Cubic TlZnF3 from first principles

TlZnF3 was modelled from KZnF3 (Pm-3m) by replacing K by Tl.

Structure relaxed by r2SCAN in our DFT code. Also run on that structure: the hybrid HSE06 (our DFT code).

Computing times, on virtual CPUs of a shared AMD EPYC server
Method | k-points | One run
r2SCAN (our DFT code) | 6×6×6 | 6.9 s on 1 CPU
mBJ (VASP) | 6×6×6 | not given
TASK (VASP) | 6×6×6 | not given
DD-RSH-CAM (VASP) | 4×4×4 | not given
HSE06 (our DFT code) | 4×4×4 | 14 s on 1 CPU
HSE06+BSE (VASP) | 9×9×9 | not given
One run is the wall time to compute the 5-atom cell from scratch, at fixed geometry with those k-points, plus any analysis of its bands, orbitals and charges, which differs between methods. One run of DD-RSH-CAM (VASP) leaves out the run for its permittivity. The time of a method with +BSE in its name includes its semilocal bands and screening, but not the run whose gap it borrows.

Spin-orbit coupling is left out of the properties listed below, though the crystal holds Tl. For the thermal conductivity, force constants were fitted to randomly displaced supercells, with k-meshes of their own, for the phonons' Boltzmann equation with three-phonon, four-phonon and isotope scattering. The crystal is perfect, ordered and at its 0 K volume, and conduction and scattering by electrons are left out. With r2SCAN or PBEsol, half of about 90 measured crystals came within a fifth and nine in ten within a factor of 2, not counting the softest and most anharmonic, for which no value is given. Heat that tunnels between modes is added, by Wigner's formula. Where vibrations are sensitive to thermal motion, as here, PBEsol has typically come out a sixth too low. A learned potential lacks long-range dipole forces, and is typically 10 to 25% from DFT.

Property | r2SCAN | HSE06
Band gap (eV) | 4.39 | 5.07
Formation energy (eV/atom) | −2.346 | n/a
Volume per atom (Å³) | 14.00 | n/a
Mean lattice thermal conductivity at 300 K (W/(m K)) | 2.12 | n/a

In r2SCAN the gap is indirect; the valence edge is mainly Tl s and F p. The hybrid DD-RSH-CAM in the program VASP disagrees on the band gap, giving 6.42 eV. Excitons were added by the Bethe-Salpeter equation (HSE06+BSE, in VASP), on r2SCAN bands moved rigidly to the gap of HSE06. In tests, such excitons' binding energies lay 10 to 90% above those of published calculations. The ions are held still. In a polar crystal their screening weakens the real binding, at times severalfold if it is well under 1 eV. The equation's k-mesh and limited bands can put its refractive index 5% off, or 10% near the absorption edge. HSE06's gap is often 1 to 3 eV too narrow in a wide-gap crystal, and about 1 eV in a thin film, which puts the excitons too low by as much, and an index up to 15% too high. In HSE06+BSE, the lowest direct exciton's binding energy is 0.59 eV, the lowest bright exciton's energy is 4.58 eV and the mean refractive index at 589 nm is 1.98. The binding energy counts from the smallest direct gap, and that exciton is bright.

At 0 K, r2SCAN finds no imaginary vibration at the zone centre.

The crystal is cubic (Pm-3m). Its primitive cell in JSON:
{"lattice_angstrom": [[4.1208, 0.0, 0.0], [0.0, 4.1208, 0.0], [0.0, 0.0, 4.1208]], "species": ["F", "F", "F", "Tl", "Zn"], "fractional": [[0.0, 0.5, 0.5], [0.5, 0.0, 0.5], [0.5, 0.5, 0.0], [0.0, 0.0, 0.0], [0.5, 0.5, 0.5]]}